Relaxed structures: Bi2Se3

In Bi2Se3, every Bi atom was replaced by As, Y, In or Sb. Each began in the structure of Bi2Se3, and the atoms and the lattice relaxed within its symmetry.

Y2Se3 (R-3m), relaxed in PBE+D3(BJ) (VASP):
{"group": "R-3m", "cell": {"a": 4.093, "c": 28.433}, "sites": [["Se", "3a", 0, 0, 0], ["Se", "6c", 0, 0, 0.2195], ["Y", "6c", 0, 0, 0.3985]]}

Y2Se3 (R-3m), held on the lattice of Bi2Se3, relaxed in PBE+D3(BJ) (VASP):
{"group": "R-3m", "cell": {"a": 4.145, "c": 28.419}, "sites": [["Se", "3a", 0, 0, 0], ["Se", "6c", 0, 0, 0.2208], ["Y", "6c", 0, 0, 0.3982]]}
